Relaxed structures: CoNiF4

A uniaxial stress strained CoNiF4 along [010]. Positive strain is tensile. Indices refer to the conventional cell of the ordered crystal (P21/c). On the tetragonal axes of the simpler crystal in which Co and Ni aren't told apart, [010] is of the type <100>. The atoms and the rest of the lattice relaxed, so that the only stress is the imposed one.

CoNiF4 (P21/c), -0.75% uniaxial strain along [010], spin-polarized, relaxed in PBEsol (VASP):
{"group": "P2_1/c", "cell": {"a": 5.589, "b": 4.607, "c": 5.597, "beta": 112.83}, "sites": [["Co", "2d", 0.5, 0, 0.5], ["F", "4e", 0.1511, 0.7015, 0.8424], ["F", "4e", 0.3449, 0.1984, 0.147], ["Ni", "2a", 0, 0, 0]]}

CoNiF4 (P21/c), -1.5% uniaxial strain along [010], spin-polarized, relaxed in PBEsol (VASP):
{"group": "P2_1/c", "cell": {"a": 5.61, "b": 4.572, "c": 5.619, "beta": 113.08}, "sites": [["Co", "2d", 0.5, 0, 0.5], ["F", "4e", 0.1528, 0.705, 0.8406], ["F", "4e", 0.3432, 0.2019, 0.1487], ["Ni", "2a", 0, 0, 0]]}

CoNiF4 (P21/c), -2.25% uniaxial strain along [010], spin-polarized, relaxed in PBEsol (VASP):
{"group": "P2_1/c", "cell": {"a": 5.631, "b": 4.537, "c": 5.64, "beta": 113.27}, "sites": [["Co", "2d", 0.5, 0, 0.5], ["F", "4e", 0.1535, 0.7064, 0.84], ["F", "4e", 0.3424, 0.2034, 0.1495], ["Ni", "2a", 0, 0, 0]]}

CoNiF4 (P21/c), -2.25% uniaxial strain along [010], other dimensions held, spin-polarized, relaxed in PBEsol (VASP):
{"group": "P2_1/c", "cell": {"a": 5.567, "b": 4.537, "c": 5.574, "beta": 112.61}, "sites": [["Co", "2d", 0.5, 0, 0.5], ["F", "4e", 0.1539, 0.7073, 0.8396], ["F", "4e", 0.3423, 0.2035, 0.1495], ["Ni", "2a", 0, 0, 0]]}
